CdFeF5 (P21/c)

The starting structure is that of MgCuF5 (P21/c), with Cu replaced by Fe, and Mg replaced by Cd.

Method
VASP relaxed the atoms and the lattice in PBE+U, with PBE PAW potentials (F, Fe_pv, Cd), a 520 eV cutoff, Gaussian smearing of 0.05 eV, U = 5.3 eV on Fe d and 5×2×3 k-points along the computed cell's own vectors. r2SCAN was run once at that geometry, with no U, from the same starting spins. The spins are collinear and spin–orbit coupling is left out, so no moment has an orbital part. An atom's moment is the part within a sphere round it, so the atoms' moments needn't add up to the cell's. In a test, such moments on V to Ni lay typically 0.2 to 0.4 μB from measured ordered moments. In a test, a search of spin orders like the one below ended with antiparallel spins for three in four known antiferromagnets, and with parallel ones for seven in eight ferromagnets.

Computing times, on virtual CPUs of a shared Intel Xeon server
Method | k-points | Work | Runs | Total CPU time
PBE+U (VASP) | 5×2×3 | 1 cell of 28 atoms, relaxed | 7 | 7.5 h
r2SCAN (VASP) | 5×2×3 | 1 cell of 28 atoms, fixed geometry | 1 | 2.8 h
A total includes any relaxation, mostly from another method's geometry, and further runs for band edges, spin states, other properties or references, whose cells and meshes can differ.

The PBE+U formation energy is against the pure elements, each relaxed by the same method but with no U on Fe. It includes the fitted corrections of Wang et al. (2021) that the Materials Project uses: −0.462 eV for each F and −2.256 eV for each Fe. In a test on known compounds, such values lay typically 0.05 eV per atom from measured enthalpies, and over 0.18 in one case of ten. It doesn't show whether the crystal is stable against other compounds.

Structure
The crystal is monoclinic (P21/c). Its 28-atom cell in fractional coordinates:
a, b, c = 5.558, 10.207, 7.682 Å; α, β, γ = 90°, 109.83°, 90°
F 0.3857 0.8822 0.4485
F 0.6143 0.3822 0.0515
F 0.6143 0.1178 0.5515
F 0.3857 0.6178 0.9485
F 0.3512 0.6115 0.4892
F 0.6488 0.1115 0.0108
F 0.6488 0.3885 0.5108
F 0.3512 0.8885 0.9892
F 0.125 0.3992 0.1882
F 0.875 0.8992 0.3118
F 0.875 0.6008 0.8118
F 0.125 0.1008 0.6882
F 0.181 0.1371 0.1431
F 0.819 0.6371 0.3569
F 0.819 0.8629 0.8569
F 0.181 0.3629 0.6431
F 0.1398 0.7103 0.1602
F 0.8602 0.2103 0.3398
F 0.8602 0.2897 0.8398
F 0.1398 0.7897 0.6602
Fe 0.099 0.7538 0.3992
Fe 0.901 0.2538 0.1008
Fe 0.901 0.2462 0.6008
Fe 0.099 0.7462 0.8992
Cd 0.5248 0.0157 0.2545
Cd 0.4752 0.5157 0.2455
Cd 0.4752 0.9843 0.7455
Cd 0.5248 0.4843 0.7545

Spin moments in μB, in the same order of atoms:
PBE+U: 0.06 0.06 −0.06 −0.06 0.07 0.07 −0.07 −0.07 0.09 0.09 −0.09 −0.09 0.10 0.10 −0.10 −0.10 0.00 0.00 0.00 0.00 4.42 4.42 −4.42 −4.42 0.01 0.01 −0.01 −0.01
r2SCAN: 0.08 0.08 −0.08 −0.08 0.08 0.08 −0.08 −0.08 0.12 0.12 −0.12 −0.12 0.12 0.12 −0.12 −0.12 0.00 0.00 0.00 0.00 4.27 4.27 −4.27 −4.27 0.01 0.01 −0.01 −0.01

Results
Net spin moment of the 28-atom cell: PBE+U gives 0.00 μB, r2SCAN gives 0.00 μB
Formation energy: PBE+U gives −2.585 eV/atom
Volume: PBE+U gives 14.64 Å³ per atom

In PBE+U the state given has antiparallel spins that cancel, and a gap at the computed k-points. Its spins started with sizes of 5 μB on Fe. The crystal was first relaxed from a start with parallel spins, and two other patterns of signs were then tried at that geometry. The lower lay 34 meV per atom of Fe below the first state, so it was relaxed in its turn and is the one given. The first had parallel spins, with a net moment of 20.00 μB for this cell. An order that wasn't tried may lie lower. The relaxation kept the symmetry of the atoms and their starting spins. Any distortions of under 0.02 Å were then averaged out.